Relaxed structures: Sb4Ga2Se6Te3

Sheets with different numbers of layers were taken from layered Sb4Ga2Se6Te3, stacked as in the bulk. Each sheet stands free in vacuum, and its atoms and in-plane lattice relaxed.

A sheet of Sb4Ga2Se6Te3 (Cm), 1 layer, relaxed in PBE+D3(BJ) (VASP):
15
Lattice="10.5091 -0.0317 0 -0.7707 3.9821 0 0 0 19.8762" pbc="T T F"
Se 4.348 0.842 6.072
Se 0.167 2.098 6.703
Se 7.13 3.446 6.652
Ga 4.771 2.989 7.284
Ga 8.492 1.644 7.805
Sb 2.081 0.403 7.934
Se 3.373 2.718 9.354
Se 7.04 1.363 9.769
Se 0.185 0.036 9.889
Sb 7.72 3.56 11.522
Sb 4.665 0.903 11.601
Sb 0.946 2.249 11.582
Te 5.45 3.121 13.342
Te 9.285 1.797 13.402
Te 2.514 0.487 13.456

A sheet of Sb4Ga2Se6Te3 (Cm), 2 layers, relaxed in PBE+D3(BJ) (VASP):
30
Lattice="10.4841 -0.0276 0 -0.7674 3.965 0 0 0 29.3253" pbc="T T F"
Se 4.077 0.789 5.869
Se 6.873 3.387 6.46
Se -0.059 2.045 6.623
Ga 4.517 2.931 7.08
Ga 8.218 1.59 7.624
Sb 1.913 0.37 7.827
Se 3.216 2.679 9.188
Se 6.822 1.32 9.615
Se 0.089 0.017 9.851
Sb 7.515 3.511 11.345
Sb 4.433 0.858 11.63
Sb 0.788 2.209 11.569
Te 9.023 1.746 13.277
Te 5.329 3.088 13.273
Te 2.301 0.445 13.518
Se 3.306 2.697 16.108
Se 9.689 3.932 16.093
Se 6.873 1.33 16.183
Ga 4.659 0.902 17.377
Ga 7.503 3.509 17.396
Sb 0.902 2.231 17.499
Se 5.513 3.124 19.073
Se 2.656 0.514 19.199
Se 9.069 1.755 19.183
Sb 0.203 0.039 20.938
Sb 6.918 1.339 21.003
Sb 3.256 2.687 21.119
Te 0.939 2.239 22.783
Te 7.714 3.55 22.794
Te 4.718 0.913 22.97
